Relaxed structures: Cs2NaFeBr6

In Cs2NaFeBr6, one Cs atom in 6 was replaced by Rb, Ba or Ra. All runs used one cell of 30 atoms, in which the atoms and the lattice relaxed.

Cs2NaFeBr6 (I4/mmm), spin-polarized, not the ground state, relaxed in r2SCAN:
{"group": "I4/mmm", "cell": {"a": 7.743, "c": 10.948}, "sites": [["Br", "4e", 0, 0, 0.2662], ["Br", "8h", 0.2338, 0.2338, 0.5], ["Cs", "4d", 0, 0.5, 0.25], ["Fe", "2b", 0, 0, 0.5], ["Na", "2a", 0, 0, 0]]}

Cs2NaFeBr6 (I4/mmm), spin-polarized, not the ground state, relaxed in r2SCAN+rVV10:
{"group": "I4/mmm", "cell": {"a": 7.655, "c": 10.823}, "sites": [["Br", "4e", 0, 0, 0.2646], ["Br", "8h", 0.2354, 0.2354, 0.5], ["Cs", "4d", 0, 0.5, 0.25], ["Fe", "2b", 0, 0, 0.5], ["Na", "2a", 0, 0, 0]]}

Rb substituting for Cs in Cs2NaFeBr6 (I4/mmm), 1 in 6, spin-polarized, not the ground state, relaxed in r2SCAN:
{"group": "I-4m2", "cell": {"a": 7.73, "c": 32.782}, "sites": [["Br", "4e", 0, 0, 0.0781], ["Br", "4e", 0, 0, 0.2548], ["Br", "4e", 0, 0, 0.4108], ["Br", "8g", 0.234, 0.234, 0], ["Br", "16j", 0.233, 0.2352, 0.3324], ["Cs", "2d", 0, 0.5, 0.75], ["Cs", "4f", 0, 0.5, 0.0836], ["Cs", "4f", 0, 0.5, 0.5838], ["Fe", "2a", 0, 0, 0], ["Fe", "4e", 0, 0, 0.3327], ["Na", "2b", 0, 0, 0.5], ["Na", "4e", 0, 0, 0.1666], ["Rb", "2c", 0, 0.5, 0.25]]}

Rb substituting for Cs in Cs2NaFeBr6 (I4/mmm), 1 in 6, spin-polarized, not the ground state, relaxed in PBEsol:
{"group": "I-4m2", "cell": {"a": 7.643, "c": 32.411}, "sites": [["Br", "4e", 0, 0, 0.0781], ["Br", "4e", 0, 0, 0.255], ["Br", "4e", 0, 0, 0.4111], ["Br", "8g", 0.2341, 0.2341, 0], ["Br", "16j", 0.2331, 0.2351, 0.3327], ["Cs", "2d", 0, 0.5, 0.75], ["Cs", "4f", 0, 0.5, 0.0835], ["Cs", "4f", 0, 0.5, 0.5837], ["Fe", "2a", 0, 0, 0], ["Fe", "4e", 0, 0, 0.333], ["Na", "2b", 0, 0, 0.5], ["Na", "4e", 0, 0, 0.1667], ["Rb", "2c", 0, 0.5, 0.25]]}

Rb substituting for Cs in Cs2NaFeBr6 (I4/mmm), 1 in 6, spin-polarized, not the ground state, relaxed in r2SCAN+rVV10:
{"group": "I-4m2", "cell": {"a": 7.641, "c": 32.403}, "sites": [["Br", "4e", 0, 0, 0.0786], ["Br", "4e", 0, 0, 0.2544], ["Br", "4e", 0, 0, 0.4114], ["Br", "8g", 0.2356, 0.2356, 0], ["Br", "16j", 0.2346, 0.2366, 0.3324], ["Cs", "2d", 0, 0.5, 0.75], ["Cs", "4f", 0, 0.5, 0.0837], ["Cs", "4f", 0, 0.5, 0.5839], ["Fe", "2a", 0, 0, 0], ["Fe", "4e", 0, 0, 0.3327], ["Na", "2b", 0, 0, 0.5], ["Na", "4e", 0, 0, 0.1666], ["Rb", "2c", 0, 0.5, 0.25]]}

Ba substituting for Cs in Cs2NaFeBr6 (I4/mmm), 1 in 6, spin-polarized, not the ground state, relaxed in r2SCAN:
{"group": "I-4m2", "cell": {"a": 7.714, "c": 32.556}, "sites": [["Ba", "2c", 0, 0.5, 0.25], ["Br", "4e", 0, 0, 0.0783], ["Br", "4e", 0, 0, 0.2522], ["Br", "4e", 0, 0, 0.4085], ["Br", "8g", 0.2352, 0.2352, 0], ["Br", "16j", 0.2303, 0.2457, 0.3275], ["Cs", "2d", 0, 0.5, 0.75], ["Cs", "4f", 0, 0.5, 0.084], ["Cs", "4f", 0, 0.5, 0.5848], ["Fe", "2a", 0, 0, 0], ["Fe", "4e", 0, 0, 0.3309], ["Na", "2b", 0, 0, 0.5], ["Na", "4e", 0, 0, 0.1649]]}

Ba substituting for Cs in Cs2NaFeBr6 (I4/mmm), 1 in 6, spin-polarized, not the ground state, relaxed in PBEsol:
{"group": "I-4m2", "cell": {"a": 7.613, "c": 32.227}, "sites": [["Ba", "2c", 0, 0.5, 0.25], ["Br", "4e", 0, 0, 0.0783], ["Br", "4e", 0, 0, 0.2516], ["Br", "4e", 0, 0, 0.4074], ["Br", "8g", 0.2361, 0.2361, 0], ["Br", "16j", 0.229, 0.2456, 0.3264], ["Cs", "2d", 0, 0.5, 0.75], ["Cs", "4f", 0, 0.5, 0.0833], ["Cs", "4f", 0, 0.5, 0.5839], ["Fe", "2a", 0, 0, 0], ["Fe", "4e", 0, 0, 0.3302], ["Na", "2b", 0, 0, 0.5], ["Na", "4e", 0, 0, 0.164]]}

Ba substituting for Cs in Cs2NaFeBr6 (I4/mmm), 1 in 6, spin-polarized, not the ground state, relaxed in r2SCAN+rVV10:
{"group": "I-4m2", "cell": {"a": 7.628, "c": 32.211}, "sites": [["Ba", "2c", 0, 0.5, 0.25], ["Br", "4e", 0, 0, 0.0787], ["Br", "4e", 0, 0, 0.252], ["Br", "4e", 0, 0, 0.4094], ["Br", "8g", 0.2366, 0.2366, 0], ["Br", "16j", 0.2317, 0.2462, 0.3279], ["Cs", "2d", 0, 0.5, 0.75], ["Cs", "4f", 0, 0.5, 0.0838], ["Cs", "4f", 0, 0.5, 0.5848], ["Fe", "2a", 0, 0, 0], ["Fe", "4e", 0, 0, 0.3315], ["Na", "2b", 0, 0, 0.5], ["Na", "4e", 0, 0, 0.165]]}

Ra substituting for Cs in Cs2NaFeBr6 (I4/mmm), 1 in 6, spin-polarized, not the ground state, relaxed in r2SCAN:
{"group": "I-4m2", "cell": {"a": 7.723, "c": 32.627}, "sites": [["Br", "4e", 0, 0, 0.0781], ["Br", "4e", 0, 0, 0.2526], ["Br", "4e", 0, 0, 0.409], ["Br", "8g", 0.2349, 0.2349, 0], ["Br", "16j", 0.2315, 0.244, 0.3284], ["Cs", "2d", 0, 0.5, 0.75], ["Cs", "4f", 0, 0.5, 0.0838], ["Cs", "4f", 0, 0.5, 0.5846], ["Fe", "2a", 0, 0, 0], ["Fe", "4e", 0, 0, 0.3316], ["Na", "2b", 0, 0, 0.5], ["Na", "4e", 0, 0, 0.165], ["Ra", "2c", 0, 0.5, 0.25]]}

Ra substituting for Cs in Cs2NaFeBr6 (I4/mmm), 1 in 6, spin-polarized, not the ground state, relaxed in PBEsol:
{"group": "I-4m2", "cell": {"a": 7.619, "c": 32.296}, "sites": [["Br", "4e", 0, 0, 0.0782], ["Br", "4e", 0, 0, 0.252], ["Br", "4e", 0, 0, 0.408], ["Br", "8g", 0.2359, 0.2359, 0], ["Br", "16j", 0.2302, 0.2436, 0.3274], ["Cs", "2d", 0, 0.5, 0.75], ["Cs", "4f", 0, 0.5, 0.0829], ["Cs", "4f", 0, 0.5, 0.5835], ["Fe", "2a", 0, 0, 0], ["Fe", "4e", 0, 0, 0.3311], ["Na", "2b", 0, 0, 0.5], ["Na", "4e", 0, 0, 0.1641], ["Ra", "2c", 0, 0.5, 0.25]]}

Ra substituting for Cs in Cs2NaFeBr6 (I4/mmm), 1 in 6, spin-polarized, not the ground state, relaxed in r2SCAN+rVV10:
{"group": "I-4m2", "cell": {"a": 7.636, "c": 32.274}, "sites": [["Br", "4e", 0, 0, 0.0786], ["Br", "4e", 0, 0, 0.2524], ["Br", "4e", 0, 0, 0.4099], ["Br", "8g", 0.2363, 0.2363, 0], ["Br", "16j", 0.233, 0.2446, 0.3288], ["Cs", "2d", 0, 0.5, 0.75], ["Cs", "4f", 0, 0.5, 0.0836], ["Cs", "4f", 0, 0.5, 0.5846], ["Fe", "2a", 0, 0, 0], ["Fe", "4e", 0, 0, 0.332], ["Na", "2b", 0, 0, 0.5], ["Na", "4e", 0, 0, 0.165], ["Ra", "2c", 0, 0.5, 0.25]]}
